Relaxed structures: ThOSe

Films of ThOSe with (100) faces were cut to different thicknesses. Each has the bulk's composition, and bare surfaces. The in-plane lattice was held at the bulk's, and all atoms relaxed.

The (100) surface of ThOSe (P4/nmm), 4.0 Å film, relaxed in r2SCAN:
6
Lattice="4.0383 0 0 0 7.0714 0 0 0 14.9985" pbc="T T F"
Se 2.019 4.091 5.884
O 0 0.624 6.813
Th 2.019 1.582 7.453
Th 0 5.489 7.546
O 2.019 6.447 8.185
Se 0 2.98 9.114

The (100) surface of ThOSe (P4/nmm), 4.0 Å film, relaxed in PBEsol:
6
Lattice="3.997 0 0 0 6.9866 0 0 0 14.9985" pbc="T T F"
Se 1.998 4.054 5.903
O 0 0.614 6.8
Th 1.998 1.566 7.439
Th 0 5.421 7.56
O 1.998 6.372 8.199
Se 0 2.933 9.096

The (100) surface of ThOSe (P4/nmm), 6.0 Å film, relaxed in r2SCAN:
9
Lattice="4.0383 0 0 0 7.0714 0 0 0 16.9969" pbc="T T F"
O 0 0.599 5.956
Se 2.019 4.434 6.46
Th 2.019 1.218 6.563
Se 0 2.35 8.498
Th 0 5.281 8.498
O 2.019 6.907 8.498
Th 2.019 1.218 10.434
Se 2.019 4.434 10.537
O 0 0.599 11.041

The (100) surface of ThOSe (P4/nmm), 6.0 Å film, relaxed in PBEsol:
9
Lattice="3.997 0 0 0 6.9866 0 0 0 16.9969" pbc="T T F"
O 0 0.571 5.985
Se 1.998 4.361 6.493
Th 1.998 1.222 6.584
Se 0 2.335 8.498
Th 0 5.253 8.498
O 1.998 6.819 8.498
Th 1.998 1.222 10.412
Se 1.998 4.361 10.504
O 0 0.571 11.012

The (100) surface of ThOSe (P4/nmm), 8.0 Å film, relaxed in r2SCAN:
12
Lattice="4.0383 0 0 0 7.0714 0 0 0 18.9954" pbc="T T F"
Se 2.019 4.478 6.31
O 0 0.443 6.499
Th 2.019 1.486 6.798
Th 0 5.712 8.187
O 2.019 7.038 8.426
Se 0 2.58 8.706
Se 2.019 4.492 10.29
O 0 0.033 10.569
Th 2.019 1.359 10.808
Th 0 5.586 12.197
O 2.019 6.628 12.496
Se 0 2.593 12.685

The (100) surface of ThOSe (P4/nmm), 8.0 Å film, relaxed in PBEsol:
12
Lattice="3.997 0 0 0 6.9866 0 0 0 18.9954" pbc="T T F"
Se 1.998 4.44 6.376
O 0 0.45 6.533
Th 1.998 1.493 6.823
Th 0 5.665 8.24
O 1.998 0.003 8.476
Se 0 2.578 8.719
Se 1.998 4.409 10.276
O 0 6.984 10.519
Th 1.998 1.322 10.755
Th 0 5.494 12.172
O 1.998 6.537 12.462
Se 0 2.547 12.619

The (100) surface of ThOSe (P4/nmm), 10.0 Å film, relaxed in r2SCAN:
15
Lattice="4.0383 0 0 0 7.0714 0 0 0 20.9938" pbc="T T F"
O 0 0.437 6.389
Se 2.019 4.437 6.372
Th 2.019 1.397 6.677
Th 0 5.577 8.33
O 2.019 6.983 8.396
Se 0 2.529 8.629
Th 2.019 1.104 10.497
Se 2.019 4.524 10.497
O 0 6.978 10.497
Se 0 2.529 12.365
O 2.019 6.983 12.598
Th 0 5.577 12.663
Th 2.019 1.397 14.317
O 0 0.437 14.605
Se 2.019 4.437 14.622

The (100) surface of ThOSe (P4/nmm), 10.0 Å film, relaxed in PBEsol:
15
Lattice="3.997 0 0 0 6.9866 0 0 0 20.9938" pbc="T T F"
Se 1.998 4.371 6.429
O 0 0.406 6.452
Th 1.998 1.389 6.72
Th 0 5.528 8.362
O 1.998 6.904 8.431
Se 0 2.516 8.651
Th 1.998 1.122 10.497
Se 1.998 4.428 10.497
O 0 6.885 10.497
Se 0 2.516 12.343
Th 0 5.528 12.632
O 1.998 6.904 12.563
Th 1.998 1.389 14.274
O 0 0.406 14.542
Se 1.998 4.371 14.564
